Relaxed structures: Cd2Hg5Te7

The amount of In in Cd2Hg5Te7 was varied, by putting it in place of one Hg atom (site 3 of 5) in cells of 42 and 14 atoms. In each cell the atoms and the lattice relaxed.

Cd2Hg5Te7 (R3m), relaxed in PBE (SIESTA):
{"group": "R3m", "cell": {"a": 4.702, "c": 80.404}, "sites": [["Cd", "3a", 0, 0, 0.4287], ["Cd", "3a", 0, 0, 0.8572], ["Hg", "3a", 0, 0, 0.1428], ["Hg", "3a", 0, 0, 0.2856], ["Hg", "3a", 0, 0, 0.5712], ["Hg", "3a", 0, 0, 0.7144], ["Hg", "3a", 0, 0, 0.9999], ["Te", "3a", 0, 0, 0.0357], ["Te", "3a", 0, 0, 0.1787], ["Te", "3a", 0, 0, 0.3214], ["Te", "3a", 0, 0, 0.4644], ["Te", "3a", 0, 0, 0.607], ["Te", "3a", 0, 0, 0.7502], ["Te", "3a", 0, 0, 0.8929]]}

In substituting for Hg (site 3 of 5) in Cd2Hg5Te7 (R3m), 6.67% In, relaxed in PBEsol (VASP) (doubtful):
42
Lattice="-6.9383 4.0299 0.0062 6.9175 3.9938 -0.0125 -2.2701 -1.3107 -26.2579" pbc="T T T"
Hg 0.021 2.696 -26.256
Hg -2.294 6.706 -26.256
Te 0.042 0.025 -25.331
Te -2.281 4.04 -25.322
Te 2.341 4.029 -25.337
Hg -6.91 4.045 -22.509
Hg -2.293 4.033 -22.5
Hg 2.326 4.022 -22.521
Te -2.275 1.361 -21.578
Te 2.34 1.355 -21.584
Te 0.027 5.373 -21.582
Hg -2.292 1.334 -18.77
Hg 2.308 1.354 -18.776
Hg 0.026 5.372 -18.774
Te -4.578 2.714 -17.83
Te 0.01 2.703 -17.836
Te -2.294 6.693 -17.836
Cd 4.637 2.694 -15.054
Cd -4.612 2.694 -15.041
Cd 0.033 2.681 -15.048
Te -6.904 4.049 -14.103
Te -2.284 4.038 -14.078
Te 2.332 4.026 -14.115
Hg -6.933 4.021 -11.303
Hg 2.294 4.015 -11.316
In -2.325 4.015 -11.235
Te -2.291 1.328 -10.304
Te 2.304 1.358 -10.311
Te 0.008 5.362 -10.305
Cd -2.312 1.355 -7.438
Cd -0.024 5.343 -7.435
Cd -4.622 5.356 -7.438
Te -4.623 2.688 -6.561
Te 0.009 2.674 -6.568
Te 4.619 2.677 -6.574
Hg -4.63 2.684 -3.68
Hg -0.007 2.671 -3.69
Hg 4.608 2.664 -3.696
Te 0.007 0.004 -2.825
Te -2.312 4.022 -2.834
Te 2.306 4.011 -2.831
Hg -2.324 4.015 -0.003

In substituting for Hg (site 3 of 5) in Cd2Hg5Te7 (R3m), 6.67% In, relaxed in PBE (SIESTA):
42
Lattice="-7.0746 4.0903 0.0015 7.0696 4.0816 -0.0029 -2.3482 -1.3557 -26.8766" pbc="T T T"
Hg -4.71 2.731 -26.853
Hg 0.005 2.729 -26.85
Hg -2.354 6.814 -26.85
Te 0.009 0.006 -25.913
Te -2.351 4.092 -25.913
Te 2.365 4.089 -25.914
Hg 0.008 0.004 -23.035
Hg -2.35 4.093 -23.032
Hg 2.363 4.09 -23.036
Te -2.348 1.369 -22.087
Te 2.366 1.367 -22.089
Te 0.008 5.455 -22.085
Hg -2.349 1.36 -19.212
Hg 2.359 1.37 -19.214
Hg 0.014 5.458 -19.211
Te -4.698 2.738 -18.272
Te 0.004 2.734 -18.275
Te -2.35 6.811 -18.275
Cd -4.721 2.724 -15.42
Cd 0.021 2.719 -15.422
Cd 4.72 2.743 -15.423
Te -2.348 4.094 -14.453
Te -7.065 4.095 -14.44
Te 2.364 4.091 -14.442
Hg -7.069 4.086 -11.579
Hg 2.354 4.092 -11.581
In -2.366 4.084 -11.499
Te -2.349 1.294 -10.535
Te 2.301 1.403 -10.537
Te 0.052 5.48 -10.538
Cd -2.362 1.356 -7.625
Cd 2.348 1.361 -7.626
Cd -0.004 5.448 -7.625
Te -4.713 2.729 -6.701
Te -0.01 2.725 -6.701
Te -2.364 6.804 -6.701
Hg -4.721 2.724 -3.788
Hg -0.006 2.722 -3.789
Hg 4.709 2.719 -3.791
Te -0.002 -0.001 -2.86
Te -2.363 4.086 -2.862
Te 2.353 4.084 -2.861

In substituting for Hg (site 3 of 5) in Cd2Hg5Te7 (R3m), 20% In, relaxed in PBEsol (VASP) (doubtful):
14
Lattice="2.3264 4.0295 0 -2.3264 4.0295 0 0 -2.6863 26.3754" pbc="T T T"
Hg 0 0 0.026
Te 0 5.373 0.934
Hg 0 5.373 3.757
Te 0 2.686 4.667
Hg 0 2.686 7.479
Te 0 0 8.404
Cd 0 0 11.192
Te 0 5.373 12.156
In 0 5.373 15.05
Te 0 2.686 16.093
Cd 0 2.686 18.981
Te 0 0 19.832
Hg 0 0 22.711
Te 0 5.373 23.565

In substituting for Hg (site 3 of 5) in Cd2Hg5Te7 (R3m), 20% In, relaxed in r2SCAN (VASP):
14
Lattice="2.35 4.0704 0 -2.35 4.0704 0 0 -2.7136 26.6131" pbc="T T T"
Hg 0 0 0.024
Te 0 5.427 0.938
Hg 0 5.427 3.79
Te 0 2.714 4.712
Hg 0 2.714 7.551
Te 0 0 8.488
Cd 0 0 11.299
Te 0 5.427 12.278
In 0 5.427 15.196
Te 0 2.714 16.223
Cd 0 2.714 19.147
Te 0 0 19.998
Hg 0 0 22.917
Te 0 5.427 23.77

In substituting for Hg (site 3 of 5) in Cd2Hg5Te7 (R3m), 20% In, relaxed in PBE (SIESTA):
14
Lattice="2.3702 4.1054 0 -2.3702 4.1054 0 0 -2.7369 27.0586" pbc="T T T"
Hg 0 0 0.046
Te 0 5.474 0.966
Hg 0 5.474 3.847
Te 0 2.737 4.779
Hg 0 2.737 7.658
Te 0 0 8.585
Cd 0 0 11.442
Te 0 5.474 12.434
In 0 5.474 15.421
Te 0 2.737 16.541
Cd 0 2.737 19.485
Te 0 0 20.387
Hg 0 0 23.309
Te 0 5.474 24.216
